Relaxed structures: Al3PAs2

One point defect at a time was put into Al3PAs2: Al vacancy (next to 1 As and 3 P); As vacancy (site 1 of 2). The perfect cell has 54 atoms. Its lattice was held, and the atoms relaxed.

A neutral As vacancy (site 1 of 2) in Al3PAs2 (P3m1), 54-atom cell, spin-polarized, relaxed in PBEsol (VASP):
{"group": "R3m", "cell": {"a": 11.9, "c": 29.155}, "sites": [["Al", "3a", 0, 0, 0.1093], ["Al", "3a", 0, 0, 0.4404], ["Al", "3a", 0, 0, 0.7869], ["Al", "9b", 0.1004, 0.2008, 0.8838], ["Al", "9b", 0.1105, 0.5553, 0.89], ["Al", "9b", 0.1107, 0.2215, 0.5554], ["Al", "9b", 0.218, 0.109, 0.6712], ["Al", "9b", 0.2205, 0.1103, 0.0017], ["Al", "9b", 0.2207, 0.4413, 0.0005], ["Al", "18c", 0.0005, 0.3335, 0.1092], ["As", "3a", 0, 0, 0.1942], ["As", "3a", 0, 0, 0.5253], ["As", "9b", 0.1078, 0.5539, 0.9744], ["As", "9b", 0.109, 0.218, 0.9695], ["As", "9b", 0.1111, 0.2222, 0.6402], ["As", "18c", 0.0005, 0.3308, 0.8601], ["P", "9b", 0.2174, 0.1087, 0.7536], ["P", "9b", 0.2214, 0.4429, 0.0823], ["P", "9b", 0.2219, 0.1109, 0.0834]]}
